Relaxed structures from a DFT study of Ta on Mg's site in MgF2 (P42/mnm)

They can include metastable forms and reference structures, such as a clean host or a free molecule. Learned potentials proposed many of the starting structures, and made any amorphous part.

A periodic cell (F52Mg25Ta, charge +3), relaxed in r2SCAN:
78
Lattice="9.2388 0 -3.0447 0 4.6194 -9.1341 4.6194 9.2388 0" pbc="T T T"
F 8.321 5.494 -10.791
F 10.17 8.262 -10.677
F 10.136 12.934 -10.673
Mg 6.765 7.053 -10.648
F 8.354 10.038 -10.611
Mg 11.392 11.438 -10.56
F 6.012 6.015 -9.166
F 10.579 5.997 -9.211
F 7.862 7.734 -9.169
Mg 4.57 9.296 -9.155
F 7.757 12.492 -9.153
F 12.437 12.501 -9.206
Mg 4.622 4.62 -9.143
F 1.359 5.937 -9.14
F 3.198 7.839 -9.148
Mg 9.271 9.111 -9.107
F 10.586 10.589 -9.051
F 5.94 10.77 -9.143
Ta 4.644 13.807 -9.134
Mg 9.208 4.622 -8.906
F 3.649 5.531 -7.66
F 5.518 8.373 -7.685
F 12.94 10.212 -7.699
F 0.887 3.733 -7.642
F 5.492 3.706 -7.614
Mg 6.892 6.939 -7.601
Mg 11.524 6.927 -7.611
F 10.157 8.277 -7.571
F 8.35 10.039 -7.626
F 3.658 10.188 -7.644
Mg 7.07 11.425 -7.614
Mg 11.506 11.562 -7.587
F 8.247 5.491 -7.52
Mg 2.43 7.028 -7.539
F 10.578 5.963 -6.155
Mg 4.635 9.275 -6.164
F 3.173 3.241 -6.131
Mg 4.569 4.659 -6.115
F 5.96 6.05 -6.102
F 7.846 7.81 -6.086
Mg 9.242 9.195 -6.063
F 5.998 10.69 -6.144
F 7.819 3.15 -6.03
Mg 9.177 4.571 -6.013
F 3.228 7.888 -6.028
F 10.647 10.605 -6.046
Mg 2.301 2.294 -4.589
Mg 6.741 2.423 -4.555
F 5.462 3.811 -4.565
F 3.653 5.578 -4.604
Mg 11.373 6.828 -4.642
Mg 6.916 6.918 -4.587
F 5.553 8.361 -4.647
F 8.308 10.143 -4.572
F 0.867 3.648 -4.489
F 10.147 3.658 -4.526
F 8.3 5.494 -4.506
F 10.164 8.329 -4.516
F 8.327 0.874 -4.437
Mg 4.584 9.249 -3.272
F 3.223 3.26 -3.122
Mg 4.546 4.731 -3.076
F 1.362 1.367 -2.975
F 6.006 1.392 -3.026
F 7.828 3.142 -3.039
Mg 9.229 4.567 -3.027
F 10.61 6.019 -3.032
F 5.96 6.103 -3.021
F 7.804 7.834 -3.022
F 3.215 7.873 -2.967
F 12.516 7.851 -3.037
Mg 9.184 9.239 -3.04
Mg 2.413 2.417 -1.613
F 5.458 3.823 -1.553
F 3.665 0.918 -1.508
F 3.631 5.588 -1.514
Mg 7.049 6.797 -1.548
F 5.501 8.354 -1.496

A periodic cell (F52Mg25Ta, charge -1, atomic moments summing to 1.6 μB), relaxed in r2SCAN:
78
Lattice="9.2388 0 -3.0447 0 4.6194 -9.1341 4.6194 9.2388 0" pbc="T T T"
Mg 6.925 6.876 -10.649
F 10.163 8.287 -10.641
F 8.352 10.13 -10.646
Mg 11.529 11.548 -10.627
F 10.081 12.89 -10.56
F 8.117 5.335 -10.39
Mg 4.571 4.641 -9.11
F 1.813 5.79 -9.127
F 5.952 6.045 -9.094
F 10.584 6.081 -9.068
F 3.23 7.838 -9.123
F 7.847 7.79 -9.118
Mg 4.627 9.233 -9.142
Mg 9.23 9.205 -9.124
F 6.128 10.502 -9.141
F 10.631 10.598 -9.118
F 7.854 12.44 -9.111
F 12.501 12.363 -9.062
Ta 4.624 13.811 -9.122
Mg 9.23 4.603 -9.004
F 12.923 10.098 -7.657
F 5.555 3.705 -7.616
Mg 2.33 6.886 -7.585
Mg 6.909 6.899 -7.598
F 5.522 8.309 -7.607
F 10.16 8.331 -7.589
F 3.693 10.137 -7.629
F 8.311 10.127 -7.614
Mg 11.53 11.507 -7.59
Mg 6.902 11.556 -7.623
F 3.774 5.531 -7.511
F 8.306 5.492 -7.515
F 1.144 3.893 -7.328
F 3.309 3.132 -6.069
F 7.858 3.165 -6.069
Mg 4.663 4.564 -6.062
F 6.04 5.984 -6.054
F 10.643 5.982 -6.079
F 3.23 7.82 -6.078
F 7.826 7.821 -6.105
Mg 4.614 9.233 -6.126
Mg 9.203 9.241 -6.098
F 6.011 10.639 -6.091
F 10.565 10.667 -6.091
Mg 9.257 4.569 -6.032
F 12.75 9.937 -4.819
F 10.087 8.268 -4.655
Mg 2.341 2.297 -4.573
F 3.708 5.477 -4.571
F 8.345 5.489 -4.551
Mg 2.315 6.905 -4.556
Mg 6.961 6.905 -4.56
Mg 11.543 6.921 -4.573
F 5.565 8.314 -4.641
Mg 6.957 2.249 -4.543
F 0.95 3.708 -4.502
F 5.562 3.682 -4.544
F 10.172 3.656 -4.527
F 8.315 10.098 -4.54
Mg 4.642 9.207 -3.152
F 1.37 1.448 -3.095
F 6.015 1.364 -3.05
F 3.282 7.735 -3.088
F 7.919 7.754 -3.063
F 3.241 3.206 -3.045
F 7.771 3.263 -3.021
Mg 4.638 4.601 -3.037
Mg 9.245 4.573 -3.018
F 6.022 6.013 -3.043
F 10.646 5.962 -3.039
F 12.021 8.042 -3.038
Mg 9.302 9.157 -3.048
F 5.763 8.481 -1.772
F 3.787 0.909 -1.593
Mg 2.351 2.26 -1.536
F 5.519 3.67 -1.52
F 3.704 5.51 -1.522
Mg 6.939 6.925 -1.506

A periodic cell (F52Mg25Ta, charge +3), relaxed in HSE06:
78
Lattice="9.2388 0 -3.0447 0 4.6194 -9.1341 4.6194 9.2388 0" pbc="T T T"
F 10.213 8.3 -10.678
F 8.312 9.981 -10.704
F 10.182 12.977 -10.654
Mg 11.503 11.525 -10.565
F 8.154 5.387 -10.459
Mg 6.707 6.946 -10.533
F 10.6 6.008 -9.206
F 7.839 7.743 -9.171
F 7.83 12.436 -9.162
Mg 4.611 4.586 -9.115
F 1.406 6.035 -9.143
F 5.945 6.023 -9.058
F 3.251 7.839 -9.147
Mg 9.247 9.147 -9.122
Mg 4.622 9.29 -9.142
F 10.588 10.615 -9.126
F 5.986 10.719 -9.144
F 12.505 12.424 -9.126
Mg 9.273 4.569 -8.931
F 0.775 3.952 -7.841
F 3.69 10.193 -7.651
F 12.953 10.157 -7.651
F 5.523 3.695 -7.597
F 3.664 5.508 -7.633
Mg 6.918 6.919 -7.558
Mg 11.519 6.91 -7.623
F 10.144 8.283 -7.605
F 5.549 8.37 -7.649
F 8.292 10.047 -7.639
Mg 7.016 11.484 -7.636
Mg 11.528 11.528 -7.619
F 8.291 5.474 -7.54
Mg 2.468 7.022 -7.535
F 3.179 3.238 -6.131
Mg 4.596 4.636 -6.102
F 5.996 6.016 -6.064
F 10.584 5.997 -6.099
Mg 9.206 9.181 -6.098
Mg 4.644 9.286 -6.146
F 10.553 10.621 -6.144
F 5.971 10.748 -6.148
F 7.816 3.14 -6.02
Mg 9.19 4.576 -6.014
F 7.881 7.755 -6.05
F 3.259 7.874 -6.029
F 12.769 10.006 -4.754
Mg 6.69 2.315 -4.668
Mg 11.488 6.913 -4.659
F 5.619 8.374 -4.659
Mg 2.318 2.29 -4.585
F 3.657 5.535 -4.607
Mg 6.93 6.89 -4.555
F 8.325 10.135 -4.568
F 0.918 3.668 -4.462
F 10.199 3.692 -4.52
F 5.544 3.8 -4.512
F 10.188 8.364 -4.55
F 8.281 5.396 -4.434
Mg 4.66 9.185 -3.236
F 3.271 3.243 -3.117
Mg 4.556 4.741 -3.062
F 3.276 7.795 -3.054
Ta 9.003 0.429 -3.043
F 1.396 1.376 -2.977
F 6.057 1.401 -3.03
F 8.305 2.354 -3.038
Mg 9.438 4.692 -3.023
F 10.704 6.135 -3.041
F 5.925 6.159 -2.994
F 7.821 7.814 -2.998
F 12.456 8.111 -3.035
Mg 9.198 9.211 -3.041
Mg 2.456 2.404 -1.613
F 5.54 3.807 -1.581
F 3.727 0.923 -1.515
F 3.666 5.576 -1.492
Mg 7.016 6.822 -1.513
F 5.387 8.57 -1.287

A periodic cell (F52Mg25Ta, charge +2, net moment 1 μB), relaxed in HSE06:
78
Lattice="9.2388 0 -3.0447 0 4.6194 -9.1341 4.6194 9.2388 0" pbc="T T T"
F 10.18 8.292 -10.663
F 10.153 12.932 -10.661
F 8.351 5.499 -10.612
Mg 6.849 6.997 -10.64
F 8.359 10.093 -10.633
Mg 11.448 11.46 -10.572
F 10.637 6.013 -9.169
F 12.446 12.469 -9.163
Ta 0.002 4.619 -9.134
Mg 4.637 4.623 -9.135
F 1.373 5.981 -9.138
F 6.026 6.021 -9.146
F 3.214 7.835 -9.143
F 7.85 7.793 -9.146
Mg 9.259 9.164 -9.11
Mg 4.613 9.269 -9.149
F 10.615 10.599 -9.075
F 5.986 10.722 -9.143
F 7.792 12.495 -9.147
Mg 9.239 4.615 -8.967
F 5.529 8.354 -7.654
F 12.962 10.188 -7.667
F 0.891 3.735 -7.569
F 5.515 3.707 -7.614
F 3.689 5.541 -7.638
F 8.301 5.51 -7.552
Mg 6.92 6.935 -7.598
F 10.159 8.294 -7.589
F 8.349 10.1 -7.619
F 3.694 10.18 -7.64
Mg 7.022 11.488 -7.613
Mg 11.534 11.556 -7.592
Mg 2.419 7.013 -7.542
F 3.209 3.237 -6.114
F 7.833 3.188 -6.056
Mg 4.61 4.641 -6.101
F 6.007 6.032 -6.093
F 10.617 5.975 -6.133
F 7.856 7.826 -6.085
Mg 9.253 9.216 -6.077
Mg 4.651 9.271 -6.138
F 10.654 10.621 -6.065
F 6.03 10.67 -6.122
Mg 9.212 4.586 -6.041
F 3.246 7.883 -6.044
Mg 2.329 2.302 -4.587
Mg 6.84 2.37 -4.566
F 5.514 3.758 -4.559
F 3.703 5.563 -4.589
Mg 11.444 6.844 -4.636
Mg 2.312 6.929 -4.567
Mg 6.943 6.922 -4.58
F 5.562 8.348 -4.626
F 12.972 10.123 -4.61
F 8.347 10.15 -4.564
F 0.9 3.669 -4.511
F 10.169 3.678 -4.539
F 8.334 5.503 -4.524
F 10.174 8.317 -4.54
Mg 4.624 9.242 -3.211
F 3.248 3.258 -3.103
Mg 4.604 4.693 -3.068
F 1.417 1.389 -3.016
F 6.071 1.363 -3.031
F 7.877 3.135 -3.036
Mg 9.25 4.588 -3.029
F 10.649 6.022 -3.036
F 6.013 6.065 -3.032
F 3.226 7.845 -3.009
F 7.837 7.837 -3.032
F 12.49 7.877 -3.04
Mg 9.226 9.234 -3.043
Mg 2.415 2.398 -1.606
F 5.512 8.358 -1.566
F 3.709 0.926 -1.517
F 5.504 3.765 -1.545
F 3.683 5.565 -1.515
Mg 7.013 6.861 -1.538

A periodic cell (F52Mg25Ta, charge +1, net moment 2 μB), relaxed in HSE06:
78
Lattice="9.2388 0 -3.0447 0 4.6194 -9.1341 4.6194 9.2388 0" pbc="T T T"
F 10.167 8.308 -10.653
F 10.142 12.933 -10.655
F 8.346 5.512 -10.571
Mg 6.88 6.968 -10.646
F 8.338 10.109 -10.641
Mg 11.485 11.488 -10.614
Mg 4.625 4.625 -9.134
F 6.023 6.021 -9.141
F 10.643 6.024 -9.144
F 1.453 6.053 -9.134
F 7.843 7.813 -9.14
F 3.236 7.855 -9.138
Mg 9.247 9.195 -9.118
Mg 4.623 9.267 -9.147
F 10.617 10.616 -9.107
F 5.997 10.7 -9.139
F 7.802 12.489 -9.142
F 12.438 12.467 -9.147
Mg 9.253 4.603 -8.999
F 12.951 10.177 -7.673
F 5.515 3.71 -7.619
F 3.71 5.539 -7.617
F 8.319 5.522 -7.566
Mg 6.925 6.931 -7.603
Mg 2.384 6.982 -7.572
F 5.537 8.347 -7.643
F 10.153 8.312 -7.598
F 8.331 10.124 -7.622
F 3.705 10.164 -7.627
Mg 6.977 11.525 -7.599
Mg 11.531 11.556 -7.609
F 0.925 3.7 -7.466
F 3.236 3.216 -6.087
F 7.819 3.22 -6.085
Mg 4.622 4.627 -6.092
F 6.017 6.024 -6.091
F 10.623 5.994 -6.113
F 7.845 7.833 -6.087
F 3.24 7.864 -6.065
Mg 9.241 9.23 -6.086
Mg 4.643 9.256 -6.129
F 6.044 10.638 -6.093
F 10.627 10.641 -6.091
Mg 9.22 4.601 -6.048
F 12.937 10.158 -4.712
Mg 2.332 2.301 -4.569
Mg 6.886 2.332 -4.578
F 5.532 3.734 -4.556
F 10.159 3.693 -4.551
F 3.71 5.545 -4.58
Mg 2.312 6.929 -4.567
Mg 6.938 6.926 -4.574
Mg 11.48 6.876 -4.606
F 5.544 8.335 -4.611
F 10.153 8.318 -4.561
F 8.348 10.147 -4.559
F 0.912 3.68 -4.505
F 8.326 5.511 -4.535
Mg 4.61 9.254 -3.178
F 3.246 3.241 -3.071
Mg 4.616 4.662 -3.06
F 1.425 1.391 -3.032
F 6.061 1.369 -3.036
F 7.866 3.158 -3.038
Mg 9.24 4.591 -3.031
F 6.02 6.044 -3.038
F 10.627 6.002 -3.041
F 3.22 7.834 -3.034
F 7.84 7.836 -3.037
F 12.411 7.804 -3.044
Mg 9.238 9.232 -3.044
Mg 2.378 2.369 -1.565
F 5.518 8.344 -1.608
F 3.721 0.924 -1.523
F 5.525 3.748 -1.537
F 3.696 5.549 -1.525
Mg 6.983 6.889 -1.532
Ta 4.619 9.241 -0.008

A periodic cell (F52Mg25Ta, net moment 3 μB), relaxed in HSE06:
78
Lattice="9.2388 0 -3.0447 0 4.6194 -9.1341 4.6194 9.2388 0" pbc="T T T"
Mg 6.919 6.944 -10.644
F 10.155 8.33 -10.635
F 8.322 10.126 -10.648
Mg 11.508 11.518 -10.646
F 10.139 12.941 -10.647
F 8.354 5.606 -10.46
Ta 0.006 4.623 -9.128
Mg 4.615 4.633 -9.132
F 6.006 6.035 -9.129
F 10.663 6.041 -9.108
F 1.535 6.113 -9.093
F 3.259 7.88 -9.133
F 7.814 7.862 -9.115
Mg 9.234 9.227 -9.123
Mg 4.635 9.272 -9.148
F 10.624 10.633 -9.125
F 6.021 10.671 -9.126
F 7.833 12.472 -9.144
F 12.451 12.461 -9.14
Mg 9.249 4.629 -9.027
F 12.952 10.168 -7.666
F 5.527 3.718 -7.622
F 3.733 5.544 -7.593
F 8.315 5.527 -7.557
Mg 6.92 6.934 -7.606
Mg 2.369 6.98 -7.573
F 5.532 8.345 -7.626
F 10.143 8.327 -7.606
F 8.328 10.148 -7.615
F 3.711 10.165 -7.622
Mg 6.963 11.559 -7.602
Mg 11.539 11.555 -7.619
F 1.006 3.753 -7.415
F 3.263 3.197 -6.067
F 7.819 3.216 -6.088
Mg 4.632 4.618 -6.086
Mg 9.223 4.595 -6.055
F 6.026 6.018 -6.086
F 10.621 5.989 -6.112
F 7.837 7.839 -6.092
F 3.242 7.868 -6.067
Mg 9.231 9.239 -6.092
Mg 4.64 9.262 -6.123
F 6.044 10.641 -6.09
F 10.6 10.66 -6.111
F 12.858 10.104 -4.764
Mg 2.324 2.302 -4.56
Mg 6.9 2.299 -4.576
F 5.535 3.71 -4.563
F 10.151 3.692 -4.556
F 3.72 5.53 -4.572
F 8.331 5.513 -4.553
Mg 2.312 6.929 -4.567
Mg 6.943 6.923 -4.572
Mg 11.493 6.877 -4.606
F 5.548 8.33 -4.622
F 10.13 8.313 -4.585
F 8.335 10.139 -4.556
F 0.911 3.689 -4.513
Mg 4.614 9.228 -3.152
F 3.239 3.224 -3.053
F 7.841 3.186 -3.052
Mg 4.629 4.631 -3.055
F 6.049 5.995 -3.063
F 12.328 7.744 -3.086
F 3.199 7.816 -3.07
F 1.412 1.397 -3.038
F 6.03 1.386 -3.034
Mg 9.229 4.585 -3.031
F 10.604 5.978 -3.046
F 7.857 7.822 -3.049
Mg 9.248 9.224 -3.046
F 5.508 8.251 -1.718
F 3.724 0.916 -1.531
Mg 2.355 2.339 -1.532
F 5.541 3.732 -1.53
F 3.708 5.528 -1.544
Mg 6.944 6.913 -1.534

A periodic cell (F52Mg25Ta, charge -1, net moment 2 μB), relaxed in HSE06:
78
Lattice="9.2388 0 -3.0447 0 4.6194 -9.1341 4.6194 9.2388 0" pbc="T T T"
Ta 13.8 13.724 -12
F 8.325 10.125 -10.681
Mg 11.888 11.847 -10.674
F 10.189 12.952 -10.665
Mg 6.966 6.989 -10.641
F 10.168 8.341 -10.647
F 8.601 5.947 -10.492
F 6.054 6.015 -9.156
F 7.873 12.431 -9.186
Mg 4.652 4.599 -9.14
Mg 9.216 4.582 -9.138
F 1.464 6.071 -9.105
F 10.659 6.08 -9.061
F 3.235 7.837 -9.137
F 7.781 7.953 -9.083
Mg 4.603 9.257 -9.136
Mg 9.268 9.284 -9.147
F 6.06 10.599 -9.129
F 10.653 10.66 -9.146
F 7.802 3.242 -8.822
F 5.474 3.679 -7.582
F 8.32 5.55 -7.594
F 3.773 5.563 -7.613
Mg 2.324 6.931 -7.573
Mg 6.915 6.932 -7.62
Mg 11.539 6.943 -7.633
F 5.501 8.317 -7.608
F 10.135 8.362 -7.605
F 3.697 10.133 -7.618
F 12.918 10.103 -7.597
F 8.335 10.187 -7.612
Mg 11.459 11.467 -7.56
Mg 6.941 11.596 -7.615
F 1.431 4.091 -7.442
F 10.582 5.947 -6.191
Mg 4.609 4.609 -6.081
Mg 9.18 4.559 -6.117
F 6.028 5.997 -6.085
F 3.241 7.848 -6.083
F 7.784 7.853 -6.103
Mg 9.176 9.237 -6.097
Mg 4.605 9.261 -6.1
F 6.011 10.659 -6.104
F 3.303 3.136 -6.02
F 7.793 3.182 -6.048
F 10.572 10.618 -6.034
Mg 11.392 6.78 -4.684
F 12.859 10.095 -4.658
Mg 2.297 2.282 -4.552
F 5.527 3.701 -4.555
F 10.154 3.699 -4.588
F 3.712 5.518 -4.568
F 8.353 5.533 -4.584
Mg 6.931 6.917 -4.572
F 10.02 8.248 -4.631
F 5.531 8.323 -4.589
Mg 6.905 2.292 -4.539
F 0.917 3.68 -4.55
F 8.297 10.111 -4.532
F 12.283 7.86 -3.498
F 7.83 3.256 -3.074
Mg 4.613 4.6 -3.054
F 6.037 5.97 -3.074
F 10.651 6.006 -3.054
F 3.169 7.784 -3.104
Mg 4.578 9.182 -3.067
F 1.381 1.364 -3.023
F 6.02 1.405 -3.011
F 3.225 3.184 -3.045
Mg 9.283 4.626 -3.042
F 7.827 7.818 -3.04
Mg 9.264 9.192 -3.045
F 3.668 5.469 -1.565
F 5.452 8.164 -1.639
F 3.72 0.886 -1.526
Mg 2.327 2.298 -1.519
F 5.525 3.715 -1.523
Mg 6.934 6.881 -1.533

A periodic cell (F52Mg25Ta, charge +3), relaxed in DD-RSH-CAM:
78
Lattice="9.2388 0 -3.0447 0 4.6194 -9.1341 4.6194 9.2388 0" pbc="T T T"
F 10.225 8.313 -10.687
F 8.376 9.995 -10.704
Mg 11.512 11.539 -10.552
F 10.166 12.974 -10.648
F 8.148 5.39 -10.469
Mg 6.678 6.931 -10.513
F 10.606 6.019 -9.196
F 7.811 7.746 -9.172
F 3.236 7.838 -9.152
F 7.835 12.407 -9.157
Mg 4.598 4.582 -9.112
F 1.379 6.051 -9.143
Mg 9.265 9.129 -9.126
Mg 4.614 9.295 -9.138
F 10.61 10.616 -9.127
F 6.027 10.688 -9.148
F 12.485 12.435 -9.111
F 5.94 6.014 -9.045
Mg 9.246 4.596 -8.931
F 0.743 3.996 -7.847
F 12.956 10.16 -7.663
F 5.505 3.697 -7.597
F 3.671 5.509 -7.628
Mg 6.906 6.918 -7.551
Mg 11.529 6.908 -7.627
F 10.14 8.27 -7.608
F 5.524 8.367 -7.645
F 8.327 10.027 -7.646
F 3.707 10.202 -7.643
Mg 7.051 11.44 -7.634
Mg 11.52 11.531 -7.616
F 8.299 5.483 -7.527
Mg 2.463 7.014 -7.546
F 10.554 10.612 -6.152
F 3.183 3.219 -6.138
Mg 4.591 4.64 -6.104
F 6.003 6.016 -6.055
F 10.61 6.001 -6.097
F 7.849 7.769 -6.051
Mg 9.207 9.166 -6.098
Mg 4.643 9.278 -6.143
F 6.004 10.717 -6.149
F 7.79 3.146 -6.015
Mg 9.198 4.576 -6.018
F 3.247 7.862 -6.044
Mg 6.664 2.303 -4.683
Mg 11.501 6.924 -4.67
F 12.763 10.015 -4.742
Mg 2.319 2.296 -4.593
F 3.674 5.534 -4.599
Mg 6.926 6.896 -4.552
F 5.581 8.365 -4.632
F 10.17 8.354 -4.553
F 8.334 10.128 -4.567
F 0.902 3.68 -4.485
F 10.203 3.711 -4.522
F 5.512 3.778 -4.524
F 8.339 5.429 -4.442
Mg 4.634 9.216 -3.232
F 3.25 3.24 -3.111
Mg 4.56 4.725 -3.063
F 3.26 7.806 -3.064
Ta 8.995 0.443 -3.039
F 1.395 1.396 -2.994
F 6.043 1.421 -3.03
F 8.307 2.308 -3.033
Mg 9.493 4.734 -3.03
F 5.975 6.106 -2.993
F 10.757 6.155 -3.039
F 7.818 7.801 -2.994
F 12.449 8.155 -3.038
Mg 9.19 9.203 -3.04
Mg 2.447 2.396 -1.612
F 5.507 3.785 -1.566
F 3.727 0.917 -1.517
F 3.687 5.582 -1.503
Mg 7.053 6.785 -1.514
F 5.353 8.619 -1.284

A periodic cell (F52Mg25Ta, charge +2, net moment 1 μB), relaxed in DD-RSH-CAM:
78
Lattice="9.2388 0 -3.0447 0 4.6194 -9.1341 4.6194 9.2388 0" pbc="T T T"
F 10.178 8.298 -10.663
F 10.148 12.937 -10.657
F 8.36 5.491 -10.619
Mg 6.84 7.009 -10.637
F 8.373 10.086 -10.638
Mg 11.448 11.461 -10.566
F 10.642 6.018 -9.165
F 12.442 12.461 -9.156
Ta 0.002 4.619 -9.134
Mg 4.635 4.628 -9.135
F 1.367 5.976 -9.139
F 6.027 6.033 -9.148
F 3.199 7.823 -9.144
F 7.838 7.796 -9.147
Mg 9.26 9.165 -9.11
Mg 4.606 9.27 -9.146
F 10.622 10.606 -9.077
F 6.001 10.72 -9.143
F 7.791 12.478 -9.147
Mg 9.238 4.615 -8.965
F 5.517 8.361 -7.651
F 12.965 10.178 -7.662
F 0.882 3.743 -7.577
F 5.51 3.718 -7.615
F 3.694 5.542 -7.637
F 8.312 5.506 -7.556
Mg 6.92 6.936 -7.597
F 10.156 8.299 -7.592
F 8.36 10.092 -7.617
F 3.696 10.173 -7.635
Mg 7.032 11.474 -7.61
Mg 11.53 11.554 -7.589
Mg 2.417 7.013 -7.538
F 3.209 3.225 -6.117
F 7.822 3.189 -6.057
Mg 4.609 4.645 -6.101
F 6.015 6.037 -6.094
F 10.623 5.984 -6.129
F 7.848 7.82 -6.084
Mg 9.254 9.212 -6.077
Mg 4.648 9.271 -6.134
F 10.654 10.633 -6.061
F 6.041 10.668 -6.122
Mg 9.214 4.587 -6.044
F 3.239 7.873 -6.049
Mg 2.333 2.304 -4.589
Mg 6.831 2.383 -4.568
F 5.503 3.765 -4.561
F 3.707 5.558 -4.586
Mg 11.447 6.845 -4.641
Mg 2.312 6.929 -4.567
Mg 6.943 6.922 -4.581
F 5.551 8.351 -4.622
F 8.353 10.14 -4.563
F 12.98 10.115 -4.601
F 0.897 3.68 -4.516
F 10.167 3.685 -4.543
F 8.346 5.496 -4.527
F 10.169 8.316 -4.541
Mg 4.625 9.243 -3.214
F 3.241 3.251 -3.101
Mg 4.603 4.692 -3.068
F 1.421 1.396 -3.022
F 6.072 1.379 -3.032
F 7.862 3.138 -3.035
Mg 9.257 4.588 -3.032
F 10.664 6.034 -3.034
F 6.025 6.061 -3.031
F 3.221 7.84 -3.012
F 7.836 7.824 -3.03
F 12.495 7.882 -3.039
Mg 9.228 9.229 -3.043
Mg 2.414 2.397 -1.613
F 5.503 8.367 -1.559
F 3.715 0.921 -1.521
F 5.49 3.772 -1.54
F 3.685 5.559 -1.515
Mg 7.024 6.849 -1.541

A periodic cell (F52Mg25Ta, charge +1, net moment 2 μB), relaxed in DD-RSH-CAM:
78
Lattice="9.2388 0 -3.0447 0 4.6194 -9.1341 4.6194 9.2388 0" pbc="T T T"
F 10.162 8.314 -10.653
F 10.137 12.94 -10.654
F 8.353 5.505 -10.571
Mg 6.876 6.974 -10.643
F 8.348 10.105 -10.644
Mg 11.486 11.49 -10.614
Ta 0.002 4.619 -9.134
Mg 4.625 4.627 -9.134
F 6.025 6.032 -9.141
F 10.652 6.029 -9.141
F 1.452 6.056 -9.135
F 3.228 7.849 -9.139
F 7.833 7.815 -9.139
Mg 9.248 9.197 -9.119
Mg 4.62 9.266 -9.145
F 10.624 10.624 -9.11
F 6.009 10.698 -9.14
F 7.8 12.475 -9.142
F 12.434 12.456 -9.142
Mg 9.254 4.601 -9
F 12.955 10.166 -7.671
F 5.51 3.719 -7.619
F 3.715 5.535 -7.617
F 8.329 5.516 -7.569
Mg 6.925 6.931 -7.604
Mg 2.382 6.982 -7.574
F 10.147 8.318 -7.601
F 5.528 8.353 -7.641
F 8.34 10.119 -7.62
F 3.708 10.157 -7.626
Mg 6.979 11.52 -7.596
Mg 11.529 11.556 -7.608
F 0.92 3.704 -7.467
F 3.232 3.209 -6.087
F 7.813 3.217 -6.086
Mg 4.621 4.629 -6.093
F 6.024 6.03 -6.091
F 10.63 6.003 -6.108
F 7.839 7.827 -6.087
F 3.233 7.855 -6.07
Mg 9.242 9.228 -6.086
Mg 4.641 9.255 -6.128
F 6.05 10.641 -6.092
F 10.631 10.649 -6.091
Mg 9.222 4.602 -6.05
F 12.942 10.154 -4.712
Mg 2.334 2.302 -4.57
Mg 6.883 2.338 -4.582
F 5.523 3.738 -4.559
F 10.155 3.701 -4.552
F 3.716 5.54 -4.577
Mg 2.312 6.929 -4.567
Mg 6.938 6.926 -4.574
Mg 11.481 6.876 -4.604
F 5.534 8.342 -4.609
F 10.148 8.322 -4.561
F 8.353 10.138 -4.559
F 0.908 3.691 -4.508
F 8.335 5.505 -4.538
Mg 4.609 9.256 -3.178
F 3.239 3.234 -3.068
Mg 4.615 4.66 -3.059
F 1.428 1.401 -3.036
F 6.063 1.382 -3.037
F 7.854 3.159 -3.038
Mg 9.243 4.591 -3.033
F 6.03 6.043 -3.039
F 10.635 6.009 -3.039
F 3.211 7.829 -3.037
F 7.838 7.825 -3.037
F 12.411 7.801 -3.043
Mg 9.238 9.23 -3.044
Mg 2.377 2.368 -1.564
F 5.51 8.352 -1.607
F 3.726 0.917 -1.525
F 5.515 3.752 -1.534
F 3.701 5.543 -1.525
Mg 6.987 6.883 -1.535

A periodic cell (F52Mg25Ta, net moment 3 μB), relaxed in DD-RSH-CAM:
78
Lattice="9.2388 0 -3.0447 0 4.6194 -9.1341 4.6194 9.2388 0" pbc="T T T"
Mg 6.907 6.938 -10.637
F 10.143 8.328 -10.636
F 8.329 10.121 -10.647
Mg 11.495 11.502 -10.633
F 10.122 12.94 -10.641
F 8.293 5.548 -10.447
Mg 4.61 4.632 -9.131
F 5.994 6.048 -9.116
F 10.66 6.038 -9.118
F 1.543 6.138 -9.136
F 7.812 7.846 -9.117
F 3.261 7.882 -9.139
Mg 9.229 9.219 -9.123
Mg 4.634 9.273 -9.144
F 10.62 10.628 -9.118
F 6.028 10.675 -9.139
F 12.426 12.438 -9.122
F 7.821 12.465 -9.134
Mg 9.234 4.615 -9.024
F 12.953 10.152 -7.664
F 5.512 3.72 -7.619
F 3.724 5.532 -7.597
F 8.327 5.527 -7.557
Mg 6.92 6.934 -7.604
Mg 2.363 6.977 -7.59
F 10.136 8.328 -7.607
F 5.534 8.357 -7.624
F 3.713 10.149 -7.615
F 8.332 10.136 -7.612
Mg 6.953 11.543 -7.597
Mg 11.533 11.55 -7.611
F 0.939 3.684 -7.401
F 3.246 3.2 -6.077
F 7.804 3.229 -6.098
Mg 4.627 4.622 -6.089
Mg 9.227 4.604 -6.057
F 6.028 6.027 -6.088
F 10.633 6.006 -6.099
F 7.835 7.83 -6.09
F 3.231 7.852 -6.078
Mg 9.237 9.236 -6.089
Mg 4.636 9.254 -6.12
F 6.058 10.629 -6.08
F 10.616 10.659 -6.102
F 12.922 10.175 -4.777
Mg 2.33 2.307 -4.566
Mg 6.909 2.314 -4.581
F 5.531 3.721 -4.566
F 10.15 3.708 -4.562
F 3.726 5.529 -4.572
F 8.329 5.5 -4.554
Mg 2.312 6.929 -4.566
Mg 6.942 6.924 -4.574
Mg 11.502 6.882 -4.587
F 5.536 8.331 -4.62
F 10.139 8.325 -4.582
F 8.351 10.138 -4.559
F 0.91 3.706 -4.513
Mg 4.628 9.242 -3.151
F 1.437 1.419 -3.056
F 3.243 3.23 -3.061
Mg 4.635 4.639 -3.055
F 6.052 6.011 -3.061
F 3.203 7.82 -3.06
F 7.87 7.809 -3.062
F 6.042 1.393 -3.044
F 7.836 3.182 -3.039
Mg 9.229 4.585 -3.034
F 10.602 5.975 -3.039
F 12.321 7.721 -3.042
Mg 9.254 9.225 -3.047
F 5.571 8.308 -1.731
F 3.741 0.918 -1.537
Mg 2.369 2.356 -1.546
F 5.534 3.736 -1.531
F 3.719 5.529 -1.542
Mg 6.956 6.92 -1.541
Ta 4.617 9.234 -0.008
